Relaxed structures: YScGaN3

In YScGaN3, one Ga atom in 4 was replaced by Zn or Pb. All runs used one cell of 24 atoms, in which the atoms and the lattice relaxed.

Zn substituting for Ga in YScGaN3 (P3m1), 1 in 4, spin-polarized, relaxed in LDA (VASP):
{"group": "P3m1", "cell": {"a": 6.442, "c": 7.592}, "sites": [["Ga", "3d", 0.5005, 0.0009, 0.6614], ["N", "1a", 0, 0, 0.1801], ["N", "1b", "1/3", "2/3", 0.8094], ["N", "1c", "2/3", "1/3", 0.5059], ["N", "3d", 0.0012, 0.5006, 0.1798], ["N", "3d", 0.1701, 0.3403, 0.5046], ["N", "3d", 0.3412, 0.1706, 0.8112], ["Sc", "1b", "1/3", "2/3", 0.3464], ["Sc", "3d", 0.3304, 0.1652, 0.3524], ["Y", "1c", "2/3", "1/3", 0.9986], ["Y", "3d", 0.1659, 0.3317, 0.9899], ["Zn", "1a", 0, 0, 0.6619]]}

Pb substituting for Ga in YScGaN3 (P3m1), 1 in 4, relaxed in LDA (VASP):
{"group": "P3m1", "cell": {"a": 6.455, "c": 7.789}, "sites": [["Ga", "3d", 0.0008, 0.5004, 0.6612], ["N", "1a", 0, 0, 0.1811], ["N", "1b", "1/3", "2/3", 0.8088], ["N", "1c", "2/3", "1/3", 0.5081], ["N", "3d", 0.1728, 0.3457, 0.5036], ["N", "3d", 0.3455, 0.1728, 0.8141], ["N", "3d", 0.5004, 0.0009, 0.1811], ["Pb", "1a", 0, 0, 0.6595], ["Sc", "1b", "1/3", "2/3", 0.3431], ["Sc", "3d", 0.3383, 0.1692, 0.3414], ["Y", "1c", "2/3", "1/3", 0.9988], ["Y", "3d", 0.1679, 0.3357, 0.9989]]}
